Computed properties of PtNiAg2Al6 (Cm)

The starting structure is that of Pt2Al3 (P-3m1), with 1/2 of the Pt replaced by Ag and 1/4 of the Pt replaced by Ni in one ordered arrangement.

VASP relaxed the cell in LDA, with PBE PAW potentials (Al, Ni, Ag, Pt), a 450 eV cutoff, Gaussian smearing of 0.1 eV. A copy was also relaxed with the machine-learned potential SevenNet-0.

Computing times, on virtual CPUs of a shared server
Method | k-points | One run
LDA (VASP) | 8×8×8 | 3.1 min on 4 CPUs
SevenNet-0 | n/a | under 1 s on 1 CPU
One run is the wall time to compute the 10-atom cell from scratch, at fixed geometry with those k-points, plus any analysis of its bands, orbitals and charges, which differs between methods.

The density of states is a broadened average over interpolated bands, and can be 20% or more from the value at the Fermi level itself. The properties listed below are for a state with no moment on Ni.

The crystal is monoclinic (Cm). Its primitive cell in extended XYZ format, in Å:
10
Lattice="0 -4.207 0 -6.2628 2.1035 0.0507 -2.0788 2.1035 -5.9134" pbc="T T T"
Al -0.31 0 -0.135
Al -6.247 2.103 -2.981
Al -1.971 -2.103 -2.868
Al -4.36 0 -3.131
Al -4.225 0 -5.864
Al -6.028 2.103 -5.737
Ni -4.068 2.103 -4.329
Ag -2.071 0 -4.421
Ag -4.156 -2.103 -1.448
Pt -6.18 0 -1.381

At 0 K, SevenNet-0 finds no imaginary vibration in a supercell of 80 atoms.

Method | Formation energy (eV/atom) | Bulk modulus (GPa) | Density of states within 0.4 eV of E_F (states/eV per atom)
LDA | −0.461 | n/a | 0.20
SevenNet-0 | −0.433 | 112 | n/a